Relaxed structures: V2Ir3Al

In V2Ir3Al, every Al atom was replaced by Mg, Si or Ga. Each began in the structure of V2Ir3Al, and the atoms and the lattice relaxed within its symmetry.

V2Ir3Al (P4/mmm), relaxed in LAK (VASP):
{"group": "P4/mmm", "cell": {"a": 2.825, "c": 10.443}, "sites": [["Al", "1b", 0, 0, 0.5], ["Ir", "1c", 0.5, 0.5, 0], ["Ir", "2h", 0.5, 0.5, 0.3409], ["V", "2g", 0, 0, 0.1722]]}

V2Ir3Mg (P4/mmm), relaxed in LAK (VASP):
{"group": "P4/mmm", "cell": {"a": 2.872, "c": 10.508}, "sites": [["Ir", "1c", 0.5, 0.5, 0], ["Ir", "2h", 0.5, 0.5, 0.3205], ["Mg", "1b", 0, 0, 0.5], ["V", "2g", 0, 0, 0.1707]]}

V2Ir3Mg (P4/mmm), relaxed in TM (VASP):
{"group": "P4/mmm", "cell": {"a": 2.823, "c": 10.587}, "sites": [["Ir", "1c", 0.5, 0.5, 0], ["Ir", "2h", 0.5, 0.5, 0.3188], ["Mg", "1b", 0, 0, 0.5], ["V", "2g", 0, 0, 0.1674]]}

V2Ir3Si (P4/mmm), relaxed in PBEsol (our DFT code):
{"group": "P4/mmm", "cell": {"a": 2.761, "c": 10.441}, "sites": [["Ir", "1c", 0.5, 0.5, 0], ["Ir", "2h", 0.5, 0.5, 0.3535], ["Si", "1b", 0, 0, 0.5], ["V", "2g", 0, 0, 0.171]]}

V2Ir3Si (P4/mmm), relaxed in LAK (VASP):
{"group": "P4/mmm", "cell": {"a": 2.794, "c": 10.533}, "sites": [["Ir", "1c", 0.5, 0.5, 0], ["Ir", "2h", 0.5, 0.5, 0.3567], ["Si", "1b", 0, 0, 0.5], ["V", "2g", 0, 0, 0.1714]]}

V2Ir3Si (P4/mmm), relaxed in TM (VASP):
{"group": "P4/mmm", "cell": {"a": 2.766, "c": 10.466}, "sites": [["Ir", "1c", 0.5, 0.5, 0], ["Ir", "2h", 0.5, 0.5, 0.3546], ["Si", "1b", 0, 0, 0.5], ["V", "2g", 0, 0, 0.1712]]}

V2Ir3Ga (P4/mmm), relaxed in PBEsol (our DFT code):
{"group": "P4/mmm", "cell": {"a": 2.771, "c": 10.596}, "sites": [["Ga", "1b", 0, 0, 0.5], ["Ir", "1c", 0.5, 0.5, 0], ["Ir", "2h", 0.5, 0.5, 0.3319], ["V", "2g", 0, 0, 0.1694]]}

V2Ir3Ga (P4/mmm), relaxed in LAK (VASP):
{"group": "P4/mmm", "cell": {"a": 2.82, "c": 10.649}, "sites": [["Ga", "1b", 0, 0, 0.5], ["Ir", "1c", 0.5, 0.5, 0], ["Ir", "2h", 0.5, 0.5, 0.334], ["V", "2g", 0, 0, 0.1706]]}

V2Ir3Ga (P4/mmm), relaxed in TM (VASP):
{"group": "P4/mmm", "cell": {"a": 2.781, "c": 10.602}, "sites": [["Ga", "1b", 0, 0, 0.5], ["Ir", "1c", 0.5, 0.5, 0], ["Ir", "2h", 0.5, 0.5, 0.333], ["V", "2g", 0, 0, 0.1689]]}

V2Ir3Mg (P4/mmm), held on the lattice of V2Ir3Al, relaxed in r2SCAN (our DFT code):
{"group": "P4/mmm", "cell": {"a": 2.799, "c": 10.415}, "sites": [["Ir", "1c", 0.5, 0.5, 0], ["Ir", "2h", 0.5, 0.5, 0.3215], ["Mg", "1b", 0, 0, 0.5], ["V", "2g", 0, 0, 0.1693]]}

V2Ir3Mg (P4/mmm), held on the lattice of V2Ir3Al, relaxed in PBEsol (our DFT code):
{"group": "P4/mmm", "cell": {"a": 2.782, "c": 10.432}, "sites": [["Ir", "1c", 0.5, 0.5, 0], ["Ir", "2h", 0.5, 0.5, 0.3207], ["Mg", "1b", 0, 0, 0.5], ["V", "2g", 0, 0, 0.1685]]}

V2Ir3Mg (P4/mmm), held on the lattice of V2Ir3Al, relaxed in LAK (VASP):
{"group": "P4/mmm", "cell": {"a": 2.825, "c": 10.443}, "sites": [["Ir", "1c", 0.5, 0.5, 0], ["Ir", "2h", 0.5, 0.5, 0.3234], ["Mg", "1b", 0, 0, 0.5], ["V", "2g", 0, 0, 0.171]]}

V2Ir3Mg (P4/mmm), held on the lattice of V2Ir3Al, relaxed in TM (VASP):
{"group": "P4/mmm", "cell": {"a": 2.791, "c": 10.42}, "sites": [["Ir", "1c", 0.5, 0.5, 0], ["Ir", "2h", 0.5, 0.5, 0.3224], ["Mg", "1b", 0, 0, 0.5], ["V", "2g", 0, 0, 0.1686]]}
